Relaxed structures: Cd5S2Se3

Shear strain was applied to Cd5S2Se3 between [100] and [010]. The strain is the decrease of the right angle between them, in hundredths of a radian. Indices refer to the conventional cell of the ordered crystal (C2/m). On the cubic axes of the simpler crystal in which S and Se aren't told apart, [010] is of the type <110> and [100] is of the type <332>. Only the atoms relaxed in the strained cells.

Cd5S2Se3 (C2/m), relaxed in r2SCAN (VASP):
{"group": "C2/m", "cell": {"a": 13.137, "b": 3.962, "c": 9.713, "beta": 119.57}, "sites": [["Cd", "2b", 0, 0.5, 0], ["Cd", "4i", 0.0964, 0, 0.3916], ["Cd", "4i", 0.198, 0.5, 0.8108], ["S", "4i", 0.102, 0, 0.902], ["Se", "2d", 0, 0.5, 0.5], ["Se", "4i", 0.1976, 0.5, 0.2941]]}

Cd5S2Se3 (C2/m), +2.25% shear strain between [100] and [010], relaxed in r2SCAN (VASP):
{"group": "P-1", "cell": {"a": 3.963, "b": 6.818, "c": 8.848, "alpha": 75.39, "beta": 77.32, "gamma": 74.4}, "sites": [["Cd", "1d", 0.5, 0, 0], ["Cd", "2i", 0.096, 0.1988, 0.6084], ["Cd", "2i", 0.3021, 0.5851, 0.8108], ["S", "2i", 0.1037, 0.6979, 0.098], ["Se", "1h", 0.5, 0.5, 0.5], ["Se", "2i", 0.3053, 0.1009, 0.2941]]}

Cd5S2Se3 (C2/m), +2.25% shear strain between [100] and [010], relaxed in PBEsol (VASP):
{"group": "P-1", "cell": {"a": 3.915, "b": 6.754, "c": 8.771, "alpha": 75.44, "beta": 77.37, "gamma": 74.45}, "sites": [["Cd", "1d", 0.5, 0, 0], ["Cd", "2i", 0.0962, 0.1981, 0.6087], ["Cd", "2i", 0.3021, 0.5837, 0.8115], ["S", "2i", 0.1035, 0.6991, 0.0978], ["Se", "1h", 0.5, 0.5, 0.5], ["Se", "2i", 0.3042, 0.1027, 0.2944]]}

Cd5S2Se3 (C2/m), +4.5% shear strain between [100] and [010], relaxed in r2SCAN (VASP):
{"group": "P-1", "cell": {"a": 3.964, "b": 6.777, "c": 8.839, "alpha": 75.65, "beta": 77.57, "gamma": 75.59}, "sites": [["Cd", "1d", 0.5, 0, 0], ["Cd", "2i", 0.0959, 0.1986, 0.6084], ["Cd", "2i", 0.3028, 0.5845, 0.8109], ["S", "2i", 0.1053, 0.6976, 0.098], ["Se", "1h", 0.5, 0.5, 0.5], ["Se", "2i", 0.3086, 0.1005, 0.2941]]}

Cd5S2Se3 (C2/m), +4.5% shear strain between [100] and [010], relaxed in PBEsol (VASP):
{"group": "P-1", "cell": {"a": 3.915, "b": 6.713, "c": 8.763, "alpha": 75.7, "beta": 77.62, "gamma": 75.64}, "sites": [["Cd", "1d", 0.5, 0, 0], ["Cd", "2i", 0.096, 0.198, 0.6086], ["Cd", "2i", 0.3022, 0.5833, 0.8115], ["S", "2i", 0.1057, 0.6989, 0.0978], ["Se", "1h", 0.5, 0.5, 0.5], ["Se", "2i", 0.3074, 0.1024, 0.2944]]}

Cd5S2Se3 (C2/m), +6.75% shear strain between [100] and [010], relaxed in r2SCAN (VASP):
{"group": "P-1", "cell": {"a": 3.965, "b": 6.735, "c": 8.83, "alpha": 75.9, "beta": 77.82, "gamma": 76.79}, "sites": [["Cd", "1d", 0.5, 0, 0], ["Cd", "2i", 0.0959, 0.1982, 0.6083], ["Cd", "2i", 0.305, 0.5833, 0.8111], ["S", "2i", 0.1066, 0.6972, 0.098], ["Se", "1h", 0.5, 0.5, 0.5], ["Se", "2i", 0.3136, 0.0995, 0.294]]}

Cd5S2Se3 (C2/m), +6.75% shear strain between [100] and [010], relaxed in PBEsol (VASP):
{"group": "P-1", "cell": {"a": 3.917, "b": 6.672, "c": 8.754, "alpha": 75.95, "beta": 77.87, "gamma": 76.84}, "sites": [["Cd", "1d", 0.5, 0, 0], ["Cd", "2i", 0.0958, 0.1977, 0.6085], ["Cd", "2i", 0.303, 0.5825, 0.8116], ["S", "2i", 0.1082, 0.6984, 0.0978], ["Se", "1h", 0.5, 0.5, 0.5], ["Se", "2i", 0.3116, 0.1016, 0.2943]]}
